Relaxed structures: BaSrHfZrO6

In BaSrHfZrO6, one Zr atom in 4 was replaced by In, Sb or La. All runs used one cell of 40 atoms, in which the atoms and the lattice relaxed.

BaSrHfZrO6 (P4/mmm), relaxed in PBEsol (VASP):
{"group": "P4/mmm", "cell": {"a": 4.143, "c": 16.572}, "sites": [["Ba", "2g", 0, 0, 0.2513], ["Hf", "2h", 0.5, 0.5, 0.3774], ["O", "1c", 0.5, 0.5, 0], ["O", "1d", 0.5, 0.5, 0.5], ["O", "2h", 0.5, 0.5, 0.2517], ["O", "4i", 0, 0.5, 0.1222], ["O", "4i", 0, 0.5, 0.3789], ["Sr", "1a", 0, 0, 0], ["Sr", "1b", 0, 0, 0.5], ["Zr", "2h", 0.5, 0.5, 0.1241]]}

In substituting for Zr in BaSrHfZrO6 (P4/mmm), 1 in 4, spin-polarized, relaxed in PBEsol (VASP):
40
Lattice="-4.1463 4.1463 0 -4.1463 -4.1463 0 4.1463 0 16.6341" pbc="T T T"
Ba -6.219 1.775 0.004
Ba -2.073 1.775 0.004
O -4.146 -2.406 2.143
O -6.254 -0.299 2.143
In -4.146 -0.299 2.069
O -2.039 -0.299 2.143
Zr 0 -0.299 2.083
O -4.146 1.809 2.143
Sr -2.073 -2.372 4.025
Sr -2.073 1.775 4.025
O -4.146 -0.299 4.205
O 0 -0.299 4.179
Zr -4.146 -0.299 6.2
Zr 0 -0.299 6.217
O -4.146 -2.375 6.269
O -6.223 -0.299 6.269
O -2.07 -0.299 6.269
O -4.146 1.778 6.269
Ba -2.073 -2.372 8.311
Ba -2.073 1.775 8.311
O -4.146 -0.299 8.368
O 0 -0.299 8.367
Hf -4.146 -0.299 10.427
Hf 0 -0.299 10.432
O 0 -2.372 10.483
O -2.073 -0.299 10.483
O 2.073 -0.299 10.483
O 0 1.775 10.483
Sr -2.073 -2.372 12.472
O -4.146 -0.299 12.471
O 0 -0.299 12.469
Sr -2.073 1.775 12.472
O 0 -2.375 14.46
Hf -4.146 -0.299 14.507
O -2.076 -0.299 14.46
Hf 0 -0.299 14.515
O 2.076 -0.299 14.46
O 0 1.778 14.46
O 0 -0.299 16.544
O 0 3.848 16.587

Sb substituting for Zr in BaSrHfZrO6 (P4/mmm), 1 in 4, spin-polarized, relaxed in PBEsol (VASP):
40
Lattice="-4.1464 4.1464 0 -4.1464 -4.1464 0 4.1464 0 16.6102" pbc="T T T"
Sb -4.146 -0.299 2.104
Zr 0 -0.299 2.106
O -4.146 -2.391 2.153
O -6.239 -0.299 2.153
O -2.054 -0.299 2.153
O -4.146 1.794 2.153
Sr -2.073 -2.372 4.174
O -4.146 -0.299 4.165
O 0 -0.299 4.167
Sr -2.073 1.775 4.174
O -4.146 -2.371 6.191
O -6.219 -0.299 6.191
Zr -4.146 -0.299 6.228
O -2.074 -0.299 6.191
Zr 0 -0.299 6.217
O -4.146 1.774 6.191
Ba -2.073 -2.372 8.33
O -4.146 -0.299 8.331
O 0 -0.299 8.332
Ba -2.073 1.775 8.33
O 0 -2.372 10.437
Hf -4.146 -0.299 10.421
O -2.074 -0.299 10.437
Hf 0 -0.299 10.409
O 2.074 -0.299 10.437
O 0 1.775 10.437
O -4.146 -0.299 12.45
O 0 -0.299 12.441
Sr -2.073 -2.372 12.452
Sr -2.073 1.775 12.452
O 0 -2.374 14.449
O -2.075 -0.299 14.449
O 2.075 -0.299 14.449
O 0 1.777 14.449
Hf -4.146 -0.299 14.488
Hf 0 -0.299 14.469
O 0 -0.299 16.525
Ba -2.073 1.775 16.579
Ba 2.073 1.775 16.579
O 0 3.848 16.581

La substituting for Zr in BaSrHfZrO6 (P4/mmm), 1 in 4, spin-polarized, relaxed in PBEsol (VASP):
40
Lattice="-4.1733 4.1733 0 -4.1733 -4.1733 0 4.1733 0 16.9328" pbc="T T T"
La -4.173 -0.3 2.053
Zr 0 -0.3 2.106
O -4.173 -2.489 2.394
O -6.362 -0.3 2.394
O -1.984 -0.3 2.394
O -4.173 1.888 2.394
Sr -2.087 -2.387 4.155
Sr -2.087 1.786 4.155
O 0 -0.3 4.312
O -4.173 -0.3 4.411
Zr 0 -0.3 6.341
Zr -4.173 -0.3 6.37
O -4.173 -2.395 6.463
O -6.268 -0.3 6.463
O -2.079 -0.3 6.463
O -4.173 1.794 6.463
Ba -2.087 -2.387 8.429
Ba -2.087 1.786 8.429
O 0 -0.3 8.536
O -4.173 -0.3 8.564
Hf -4.173 -0.3 10.589
Hf 0 -0.3 10.565
O 0 -2.388 10.691
O -2.088 -0.3 10.691
O 2.088 -0.3 10.691
O 0 1.787 10.691
Sr -2.087 -2.387 12.497
Sr -2.087 1.786 12.497
O 0 -0.3 12.629
O -4.173 -0.3 12.673
Hf 0 -0.3 14.636
O 0 -2.396 14.714
Hf -4.173 -0.3 14.67
O -2.095 -0.3 14.714
O 2.095 -0.3 14.714
O 0 1.795 14.714
O 0 -0.3 16.672
Ba -2.087 1.786 16.651
Ba 2.087 1.786 16.651
O 0 3.873 16.884
